Relaxed structures: HfPtSi

Films of HfPtSi with (010) faces were cut to different thicknesses. Each has the bulk's composition, and bare surfaces. Indices refer to the conventional cell of the ordered crystal (P21/m). The in-plane lattice was held at the bulk's, and all atoms relaxed.

The (010) surface of HfPtSi (P21/m), 3.9 Å film, relaxed in r2SCAN:
18
Lattice="11.2448 0.0013 0 -0.0205 6.5585 0 0 0 14.9475" pbc="T T F"
Si 8.317 1.455 5.769
Pt 7.431 3.628 6.036
Pt 10.691 1.153 6.192
Si 11.028 5.118 6.268
Si 3.921 2.048 6.477
Pt 6.978 6.293 6.806
Hf 1.923 0.13 6.966
Hf 4.906 4.537 7.186
Hf 1.587 3.276 7.36
Hf 9.637 3.284 7.588
Hf 6.319 2.023 7.761
Hf 9.301 6.429 7.981
Pt 4.247 0.267 8.142
Si 7.304 4.511 8.471
Si 0.197 1.442 8.68
Pt 0.533 5.406 8.755
Pt 3.793 2.932 8.912
Si 2.907 5.105 9.179

The (010) surface of HfPtSi (P21/m), 3.9 Å film, relaxed in PBEsol:
18
Lattice="11.1929 -0.0007 0 -0.0216 6.5317 0 0 0 14.9475" pbc="T T F"
Si 8.298 1.479 5.877
Pt 7.468 3.67 6.115
Pt 10.678 1.169 6.23
Si 10.923 5.119 6.278
Si 3.946 1.979 6.434
Hf 1.945 0.109 6.927
Pt 6.88 6.305 6.85
Hf 4.88 4.474 7.1
Hf 1.572 3.24 7.241
Hf 9.599 3.291 7.707
Hf 6.291 2.057 7.848
Hf 9.227 6.422 8.02
Pt 4.292 0.226 8.097
Si 7.225 4.552 8.513
Si 0.249 1.412 8.669
Pt 0.493 5.362 8.717
Pt 3.704 2.861 8.833
Si 2.873 5.052 9.07

The (010) surface of HfPtSi (P21/m), 5.8 Å film, relaxed in r2SCAN:
27
Lattice="11.2448 0.0013 0 -0.0205 6.5585 0 0 0 16.8951" pbc="T T F"
Si 10.404 5.1 6.296
Si 4.613 1.539 6.393
Hf 2.308 0.035 6.544
Si 8.489 1.8 6.482
Hf 1.256 3.431 6.543
Pt 10.818 1.023 6.569
Hf 4.683 4.261 6.638
Pt 6.68 0.148 6.682
Pt 8.036 4.2 6.76
Si 0.937 1.491 8.448
Pt 3.215 2.348 8.448
Hf 6.391 2.267 8.448
Hf 9.928 3.175 8.448
Si 2.755 4.697 8.448
Si 6.52 5.018 8.448
Pt 0.457 5.49 8.448
Pt 4.441 6.452 8.448
Hf 8.973 6.463 8.448
Pt 8.036 4.2 10.135
Pt 6.68 0.148 10.213
Pt 10.818 1.023 10.326
Hf 4.683 4.261 10.257
Hf 2.308 0.035 10.351
Si 8.489 1.8 10.413
Hf 1.256 3.431 10.352
Si 4.613 1.539 10.502
Si 10.404 5.1 10.599

The (010) surface of HfPtSi (P21/m), 5.8 Å film, relaxed in PBEsol:
27
Lattice="11.1929 -0.0007 0 -0.0216 6.5317 0 0 0 16.8951" pbc="T T F"
Si 10.338 5.064 6.304
Si 4.6 1.534 6.393
Hf 2.301 0.028 6.547
Si 8.444 1.792 6.485
Pt 10.761 1.005 6.583
Hf 1.259 3.419 6.558
Hf 4.667 4.249 6.64
Pt 6.642 0.139 6.672
Pt 7.986 4.183 6.759
Si 0.956 1.483 8.448
Pt 3.227 2.348 8.448
Hf 6.371 2.262 8.448
Hf 9.895 3.157 8.448
Si 2.74 4.691 8.448
Si 6.484 5.003 8.448
Pt 0.43 5.472 8.448
Pt 4.429 6.442 8.448
Hf 8.919 6.435 8.448
Pt 7.986 4.183 10.136
Pt 6.642 0.139 10.223
Hf 2.301 0.028 10.348
Pt 10.761 1.005 10.312
Hf 1.259 3.419 10.337
Hf 4.667 4.249 10.255
Si 8.444 1.792 10.411
Si 4.6 1.534 10.502
Si 10.338 5.064 10.591

The (010) surface of HfPtSi (P21/m), 7.8 Å film, relaxed in r2SCAN:
36
Lattice="11.2448 0.0013 0 -0.0205 6.5585 0 0 0 18.8426" pbc="T T F"
Si 10.503 5.11 6.29
Si 4.567 1.551 6.388
Si 8.477 1.78 6.359
Hf 2.335 0.003 6.583
Pt 6.618 0.132 6.62
Pt 10.848 1.044 6.552
Hf 1.367 3.489 6.59
Pt 8.056 4.183 6.72
Hf 4.629 4.261 6.668
Hf 6.458 2.281 8.345
Hf 9.944 3.137 8.325
Hf 8.926 6.448 8.296
Si 0.982 1.516 8.439
Si 6.527 5.015 8.418
Pt 3.286 2.375 8.508
Pt 0.46 5.491 8.537
Pt 4.486 6.455 8.527
Si 2.774 4.741 8.607
Si 8.45 1.818 10.235
Pt 6.738 0.105 10.316
Pt 10.764 1.069 10.306
Pt 7.938 4.185 10.334
Si 4.697 1.544 10.424
Si 10.243 5.043 10.404
Hf 2.299 0.112 10.547
Hf 1.281 3.423 10.518
Hf 4.766 4.278 10.498
Pt 3.168 2.377 12.123
Hf 6.595 2.299 12.174
Pt 4.606 6.428 12.222
Hf 9.857 3.071 12.253
Pt 0.376 5.516 12.291
Hf 8.89 6.556 12.26
Si 2.747 4.78 12.484
Si 6.657 5.009 12.455
Si 0.721 1.45 12.553

The (010) surface of HfPtSi (P21/m), 7.8 Å film, relaxed in PBEsol:
36
Lattice="11.1929 -0.0007 0 -0.0216 6.5317 0 0 0 18.8426" pbc="T T F"
Si 10.417 5.072 6.303
Si 4.562 1.533 6.398
Si 8.441 1.77 6.378
Hf 2.328 0 6.587
Pt 6.592 0.121 6.625
Pt 10.793 1.022 6.574
Hf 1.352 3.472 6.603
Hf 4.617 4.245 6.679
Pt 8.009 4.164 6.731
Hf 8.878 6.415 8.32
Hf 6.432 2.272 8.352
Hf 9.909 3.12 8.351
Si 6.495 4.992 8.432
Si 0.989 1.516 8.451
Pt 3.288 2.369 8.504
Pt 0.445 5.489 8.524
Pt 4.473 6.437 8.521
Si 2.758 4.728 8.604
Si 8.414 1.803 10.238
Pt 6.698 0.094 10.321
Pt 10.726 1.042 10.319
Pt 7.883 4.162 10.339
Si 4.676 1.539 10.411
Si 10.182 5.015 10.392
Hf 2.294 0.116 10.523
Hf 1.263 3.411 10.492
Hf 4.739 4.259 10.491
Pt 3.162 2.367 12.111
Hf 6.555 2.286 12.164
Hf 9.819 3.059 12.24
Pt 4.579 6.41 12.218
Hf 8.865 -0.001 12.256
Pt 0.379 5.509 12.268
Si 6.609 4.998 12.444
Si 0.755 1.459 12.54
Si 2.731 4.761 12.465
